Relaxed structures: InN

Biaxial strain was applied to InN in the (001) plane. Positive strain is tensile. The atoms and the rest of the lattice relaxed, so that the only stress is the imposed one.

InN (F-43m), relaxed in optB88-vdW (VASP):
{"group": "F-43m", "cell": {"a": 5.041}, "sites": [["In", "4a", 0, 0, 0], ["N", "4d", 0.25, 0.25, 0.75]]}

InN (F-43m), relaxed in SCAN0 (VASP):
{"group": "F-43m", "cell": {"a": 4.955}, "sites": [["In", "4a", 0, 0, 0], ["N", "4d", 0.25, 0.25, 0.75]]}

InN (F-43m), -1.6% biaxial strain in the (001) plane, relaxed in r2SCAN (VASP):
{"group": "I-4m2", "cell": {"a": 3.482, "c": 5.109}, "sites": [["In", "2a", 0, 0, 0], ["N", "2d", 0, 0.5, 0.75]]}

InN (F-43m), -1.6% biaxial strain in the (001) plane, relaxed in optB88-vdW (VASP):
{"group": "I-4m2", "cell": {"a": 3.508, "c": 5.145}, "sites": [["In", "2a", 0, 0, 0], ["N", "2d", 0, 0.5, 0.75]]}

InN (F-43m), -1.6% biaxial strain in the (001) plane, relaxed in vdW-DF2 (VASP):
{"group": "I-4m2", "cell": {"a": 3.589, "c": 5.256}, "sites": [["In", "2a", 0, 0, 0], ["N", "2d", 0, 0.5, 0.75]]}

InN (F-43m), -1.6% biaxial strain in the (001) plane, relaxed in HSE06 (VASP):
{"group": "I-4m2", "cell": {"a": 3.467, "c": 5.087}, "sites": [["In", "2a", 0, 0, 0], ["N", "2d", 0, 0.5, 0.75]]}

InN (F-43m), -1.6% biaxial strain in the (001) plane, relaxed in SCAN0 (VASP):
{"group": "I-4m2", "cell": {"a": 3.446, "c": 5.065}, "sites": [["In", "2a", 0, 0, 0], ["N", "2d", 0, 0.5, 0.75]]}

InN (F-43m), -1.6% biaxial strain in the (001) plane, relaxed in AM05 (SIESTA):
{"group": "I-4m2", "cell": {"a": 3.503, "c": 5.137}, "sites": [["In", "2a", 0, 0, 0], ["N", "2d", 0, 0.5, 0.75]]}

InN (F-43m), -0.8% biaxial strain in the (001) plane, relaxed in r2SCAN (VASP):
{"group": "I-4m2", "cell": {"a": 3.51, "c": 5.058}, "sites": [["In", "2a", 0, 0, 0], ["N", "2d", 0, 0.5, 0.75]]}

InN (F-43m), -0.8% biaxial strain in the (001) plane, relaxed in optB88-vdW (VASP):
{"group": "I-4m2", "cell": {"a": 3.536, "c": 5.094}, "sites": [["In", "2a", 0, 0, 0], ["N", "2d", 0, 0.5, 0.75]]}

InN (F-43m), -0.8% biaxial strain in the (001) plane, relaxed in vdW-DF2 (VASP):
{"group": "I-4m2", "cell": {"a": 3.618, "c": 5.209}, "sites": [["In", "2a", 0, 0, 0], ["N", "2d", 0, 0.5, 0.75]]}

InN (F-43m), -0.8% biaxial strain in the (001) plane, relaxed in HSE06 (VASP):
{"group": "I-4m2", "cell": {"a": 3.495, "c": 5.037}, "sites": [["In", "2a", 0, 0, 0], ["N", "2d", 0, 0.5, 0.75]]}

InN (F-43m), -0.8% biaxial strain in the (001) plane, relaxed in SCAN0 (VASP):
{"group": "I-4m2", "cell": {"a": 3.474, "c": 5.011}, "sites": [["In", "2a", 0, 0, 0], ["N", "2d", 0, 0.5, 0.75]]}

InN (F-43m), -0.8% biaxial strain in the (001) plane, relaxed in AM05 (SIESTA):
{"group": "I-4m2", "cell": {"a": 3.532, "c": 5.087}, "sites": [["In", "2a", 0, 0, 0], ["N", "2d", 0, 0.5, 0.75]]}

InN (F-43m), +0.8% biaxial strain in the (001) plane, relaxed in r2SCAN (VASP):
{"group": "I-4m2", "cell": {"a": 3.567, "c": 4.949}, "sites": [["In", "2a", 0, 0, 0], ["N", "2d", 0, 0.5, 0.75]]}

InN (F-43m), +0.8% biaxial strain in the (001) plane, relaxed in PBEsol (Quantum ESPRESSO):
{"group": "I-4m2", "cell": {"a": 3.548, "c": 4.922}, "sites": [["In", "2a", 0, 0, 0], ["N", "2d", 0, 0.5, 0.75]]}

InN (F-43m), +0.8% biaxial strain in the (001) plane, relaxed in optB88-vdW (VASP):
{"group": "I-4m2", "cell": {"a": 3.593, "c": 4.987}, "sites": [["In", "2a", 0, 0, 0], ["N", "2c", 0, 0.5, 0.25]]}

InN (F-43m), +0.8% biaxial strain in the (001) plane, relaxed in vdW-DF2 (VASP):
{"group": "I-4m2", "cell": {"a": 3.677, "c": 5.11}, "sites": [["In", "2a", 0, 0, 0], ["N", "2d", 0, 0.5, 0.75]]}

InN (F-43m), +0.8% biaxial strain in the (001) plane, relaxed in HSE06 (VASP):
{"group": "I-4m2", "cell": {"a": 3.551, "c": 4.941}, "sites": [["In", "2a", 0, 0, 0], ["N", "2d", 0, 0.5, 0.75]]}

InN (F-43m), +0.8% biaxial strain in the (001) plane, relaxed in SCAN0 (VASP):
{"group": "I-4m2", "cell": {"a": 3.53, "c": 4.911}, "sites": [["In", "2a", 0, 0, 0], ["N", "2c", 0, 0.5, 0.25]]}

InN (F-43m), +0.8% biaxial strain in the (001) plane, relaxed in AM05 (SIESTA):
{"group": "I-4m2", "cell": {"a": 3.589, "c": 4.981}, "sites": [["In", "2a", 0, 0, 0], ["N", "2d", 0, 0.5, 0.75]]}

InN (F-43m), +1.6% biaxial strain in the (001) plane, relaxed in r2SCAN (VASP):
{"group": "I-4m2", "cell": {"a": 3.595, "c": 4.893}, "sites": [["In", "2a", 0, 0, 0], ["N", "2d", 0, 0.5, 0.75]]}

InN (F-43m), +1.6% biaxial strain in the (001) plane, relaxed in PBEsol (Quantum ESPRESSO):
{"group": "I-4m2", "cell": {"a": 3.576, "c": 4.866}, "sites": [["In", "2a", 0, 0, 0], ["N", "2c", 0, 0.5, 0.25]]}

InN (F-43m), +1.6% biaxial strain in the (001) plane, relaxed in optB88-vdW (VASP):
{"group": "I-4m2", "cell": {"a": 3.622, "c": 4.932}, "sites": [["In", "2a", 0, 0, 0], ["N", "2d", 0, 0.5, 0.75]]}

InN (F-43m), +1.6% biaxial strain in the (001) plane, relaxed in vdW-DF2 (VASP):
{"group": "I-4m2", "cell": {"a": 3.706, "c": 5.059}, "sites": [["In", "2a", 0, 0, 0], ["N", "2d", 0, 0.5, 0.75]]}

InN (F-43m), +1.6% biaxial strain in the (001) plane, relaxed in HSE06 (VASP):
{"group": "I-4m2", "cell": {"a": 3.579, "c": 4.886}, "sites": [["In", "2a", 0, 0, 0], ["N", "2d", 0, 0.5, 0.75]]}

InN (F-43m), +1.6% biaxial strain in the (001) plane, relaxed in SCAN0 (VASP):
{"group": "I-4m2", "cell": {"a": 3.558, "c": 4.858}, "sites": [["In", "2a", 0, 0, 0], ["N", "2d", 0, 0.5, 0.75]]}

InN (F-43m), +1.6% biaxial strain in the (001) plane, relaxed in AM05 (SIESTA):
{"group": "I-4m2", "cell": {"a": 3.617, "c": 4.926}, "sites": [["In", "2a", 0, 0, 0], ["N", "2c", 0, 0.5, 0.25]]}

InN (F-43m), +1.6% biaxial strain in the (001) plane, other dimensions held, relaxed in r2SCAN (VASP):
{"group": "I-4m2", "cell": {"a": 3.595, "c": 5.004}, "sites": [["In", "2a", 0, 0, 0], ["N", "2d", 0, 0.5, 0.75]]}

InN (F-43m), +1.6% biaxial strain in the (001) plane, other dimensions held, relaxed in PBEsol (Quantum ESPRESSO):
{"group": "I-4m2", "cell": {"a": 3.576, "c": 4.978}, "sites": [["In", "2a", 0, 0, 0], ["N", "2c", 0, 0.5, 0.25]]}

InN (F-43m), +1.6% biaxial strain in the (001) plane, other dimensions held, relaxed in optB88-vdW (VASP):
{"group": "I-4m2", "cell": {"a": 3.622, "c": 5.041}, "sites": [["In", "2a", 0, 0, 0], ["N", "2d", 0, 0.5, 0.75]]}

InN (F-43m), +1.6% biaxial strain in the (001) plane, other dimensions held, relaxed in vdW-DF2 (VASP):
{"group": "I-4m2", "cell": {"a": 3.706, "c": 5.158}, "sites": [["In", "2a", 0, 0, 0], ["N", "2d", 0, 0.5, 0.75]]}

InN (F-43m), +1.6% biaxial strain in the (001) plane, other dimensions held, relaxed in HSE06 (VASP):
{"group": "I-4m2", "cell": {"a": 3.579, "c": 4.982}, "sites": [["In", "2a", 0, 0, 0], ["N", "2d", 0, 0.5, 0.75]]}

InN (F-43m), +1.6% biaxial strain in the (001) plane, other dimensions held, relaxed in SCAN0 (VASP):
{"group": "I-4m2", "cell": {"a": 3.558, "c": 4.952}, "sites": [["In", "2a", 0, 0, 0], ["N", "2d", 0, 0.5, 0.75]]}

InN (F-43m), +1.6% biaxial strain in the (001) plane, other dimensions held, relaxed in AM05 (SIESTA):
{"group": "I-4m2", "cell": {"a": 3.617, "c": 5.035}, "sites": [["In", "2a", 0, 0, 0], ["N", "2c", 0, 0.5, 0.25]]}
